Crystal record: AsOFCl2 (P21/c)

AsOFCl2 was derived from POFCl2 (P21/c) by replacing P by As.

How was it computed?
We optimised the atoms and lattice with plane-wave r2SCAN+D3(BJ) in VASP, keeping the symmetry. We then ran the hybrid HSE06+D3(BJ) (VASP) and mTASK (VASP) on the result. For comparison we relaxed it with rev-vdW-DF2 (VASP).

Computing times, on virtual CPUs of a shared Intel Xeon server
Method | k-points | One run
r2SCAN+D3(BJ) (VASP) | 3×4×3 | not given
r2SCAN+D3(BJ) (GPAW) | 3×4×3 | 25 min on 8 CPUs
rev-vdW-DF2 (VASP) | 3×4×3 | not given
mTASK (VASP) | 3×4×3 | not given
MN12-SX (VASP) | 2×2×2 | not given
HSE06+D3(BJ) (VASP) | 2×2×2 | not given
One run is the wall time to compute the 20-atom cell from scratch, at fixed geometry with those k-points, plus any analysis of its bands, orbitals and charges, which differs between methods.

mTASK is a more strongly nonlocal form of the meta-GGA TASK, made for the gaps of low-dimensional materials.

Where are the atoms?
data_AsOFCl2
_symmetry_space_group_name_H-M 'P21/c'
_symmetry_Int_Tables_number 14
_cell_length_a 9.531
_cell_length_b 5.653
_cell_length_c 9.274
_cell_angle_alpha 90
_cell_angle_beta 117
_cell_angle_gamma 90
loop_
_atom_site_label
_atom_site_fract_x
_atom_site_fract_y
_atom_site_fract_z
O1 0.2148 0.0364 0.2153
F1 0.0942 0.1463 0.4618
As1 0.2295 0.1367 0.0593
Cl1 0.8082 0.1073 0.1248
Cl2 0.4425 0.3125 0.1098

As has 2 Cl at 2.09 to 2.11, 1 F at 1.71 and 1 O at 1.62 Å.

What does the calculation predict?
Property | Method and value
Band gap (eV) | r2SCAN+D3(BJ) gives 3.65, HSE06+D3(BJ) gives 4.83, rev-vdW-DF2 gives 2.76, mTASK gives 4.71
Formation energy (eV/atom) | r2SCAN+D3(BJ) gives −1.136, rev-vdW-DF2 gives −1.058
Volume per atom (Å³) | r2SCAN+D3(BJ) gives 22.26, rev-vdW-DF2 gives 22.76
Harmonic-mean electron mass (m_e) | r2SCAN+D3(BJ) gives 0.890

In r2SCAN+D3(BJ) the gap is nearly direct; the valence edge is mainly O p and Cl p; the conduction edge is mainly Cl p and As s. Local-orbital vdW-DF-C09 in the program SIESTA disagrees on the harmonic-mean electron mass, giving 1.284 m_e.